Computed properties of HfScNbB6 (P-6m2)

HfScNbB6 was built from Sc2NbB6 (P6/mmm) by replacing 50% of the Sc by Hf in an ordered pattern.

The geometry is from r2SCAN (VASP, 520 eV cutoff) under symmetry constraints. Single-point runs followed with RPA@r2SCAN (VASP). Values from the machine-learned potential PET-MAD-S 1.6 follow a separate relaxation.

Computing times, on virtual CPUs of a shared Intel Xeon server
Method | k-points | One run
r2SCAN (VASP) | 7×7×10 | not given
r2SCAN (GPAW) | 7×7×10 | 7.6 min on 2 CPUs
rSCAN (Quantum ESPRESSO) | 7×7×10 | not given
OFR2 (VASP) | 7×7×10 | not given
HSE03 (VASP) | 6×6×10 | not given
HSE06 (VASP) | 6×6×10 | not given
RPA@r2SCAN (VASP) | n/a | not given
PET-MAD-S 1.6 | n/a | under 1 s on 1 CPU
PBEsol+DMFT (w2dynamics) | 16×12×12 | not given
One run is the wall time to compute the 9-atom cell from scratch, at fixed geometry with those k-points, plus any analysis of its bands, orbitals and charges, which differs between methods. HSE03 (VASP) takes its exact exchange from every second k-point along each axis. HSE06 (VASP) takes its exact exchange from every second k-point along each axis. The RPA's time for a cell covers about twenty starts of its program, on the primitive cell and several k-meshes, which count as one run. DMFT's k-points and times are for primitive cells, which can have fewer atoms, and one run covers its bands and all the iterations of its loop.

The RPA's numerical error is about 5 meV per atom in a crystal with a clear gap and 15 in one without, or at times three times that, so it doesn't resolve smaller differences. The density of states is a broadened average over interpolated bands, and can be 20% or more from the value at the Fermi level itself.

Property | Method and value
Formation energy (eV/atom) | r2SCAN gives −0.993, RPA@r2SCAN gives −0.955, PET-MAD-S 1.6 gives −0.997
Volume per atom (Å³) | r2SCAN gives 9.61, PET-MAD-S 1.6 gives 9.65
Bulk modulus (GPa) | r2SCAN gives 253, PET-MAD-S 1.6 gives 194
Density of states within 0.4 eV of E_F (states/eV per atom) | r2SCAN gives 0.11

It has no band gap in r2SCAN, and the states at the Fermi level are mainly Nb d, Sc d and Hf d. It has none in HSE03 or HSE06 either. Dynamical mean-field theory (PBEsol+DMFT in w2dynamics; U = 3 eV and J = 0.48 eV on Nb d) describes the paramagnet at 600 K. Such results depend on U and J. The paramagnet is a Fermi liquid. It has a mass enhancement of 1.0 and no large unscreened d moment.

At 0 K, PBEsol in the program GPAW finds no imaginary vibration at the zone centre. Its r2SCAN energy of mixing from Sc2NbB6 and Hf2NbB6 in the P6/mmm structure is −33 meV/atom. In RPA@r2SCAN (VASP), at the r2SCAN geometry, this crystal's energy of mixing from Sc2NbB6 and Hf2NbB6 in the P6/mmm structure is −26.9 meV/atom. Between two structures, the frozen 4f shell of Hf can add up to 5 meV per atom for each 1% by which their volumes differ.

{"space_group": "P-6m2 (No. 187)", "abc_angstrom": [5.392, 5.392, 3.434], "angles": [90, 90, 120], "sites": [["B", "6m", 0.3324, 0.0007, 0.5], ["Hf", "1c", 0.3333, 0.6667, 0], ["Sc", "1e", 0.6667, 0.3333, 0], ["Nb", "1a", 0, 0, 0]]}